Monoclinic Y3Al4N7 from first principles

This crystal was derived from Y3Sc4N7 (C2/m; itself made from ScN by substitution) by replacing Sc by Al.

r2SCAN: meta-GGA DFT (VASP), gave the structure
mBJ: DFT with a model potential (VASP), at the r2SCAN geometry
PBEsol: plane-wave DFT (VASP), relaxed for itself

Computing times, on virtual CPUs of a shared server
Method | k-points | Work | Runs | Total CPU time
r2SCAN (VASP) | 8×8×4 | 5 cells of 14 atoms, relaxed | 44 | 7.6 h
PBEsol (VASP) | 8×8×4 | 5 cells of 14 atoms, relaxed | 44 | 3.8 h
mBJ (VASP) | 8×8×4 | 5 cells of 14 atoms, fixed geometry | 14 | 11 h
This crystal was computed as one of a series. A total includes any relaxation, mostly from another method's geometry, and further runs for band edges, spin states, other properties or references, whose cells and meshes can differ.

The crystal is monoclinic (C2/m). Its primitive cell in extended XYZ format, in Å:
14
Lattice="0 -3.0831 0 -7.416 1.5416 -0.0014 3.1207 0 -6.9865" pbc="T T T"
N -0.285 -1.542 -1.72
N -0.753 -1.542 -4.331
N -5.135 -1.542 -0.623
N 1.56 0 -3.493
N 0.84 0 -6.365
N -3.542 0 -2.657
N -4.01 0 -5.268
Al 1.133 -1.542 -5.017
Al -4.011 -1.542 -3.908
Al -0.284 0 -3.079
Al -5.429 0 -1.971
Y -2.736 -1.542 -1.203
Y 0 0 0
Y -1.559 0 -5.785

Y has 6 N at 2.27 to 2.51 Å.

At 0 K, the machine-learned potential PET-OMat-S finds no imaginary vibration in a supercell of 56 atoms.

Band gap (eV): r2SCAN gives 1.63, mBJ gives 2.08, PBEsol gives 1.12
Formation energy (eV/atom): r2SCAN gives −1.506, PBEsol gives −1.408
Volume per atom (Å³): r2SCAN gives 11.41, PBEsol gives 11.26
Harmonic-mean electron mass (m_e): r2SCAN gives 0.386, mBJ gives 0.454, PBEsol gives 0.346
Harmonic-mean hole mass (m_e): r2SCAN gives 0.62, mBJ gives 0.70, PBEsol gives 0.59

In r2SCAN the gap is indirect; the valence edge is mainly N p; the conduction edge is mainly Y d.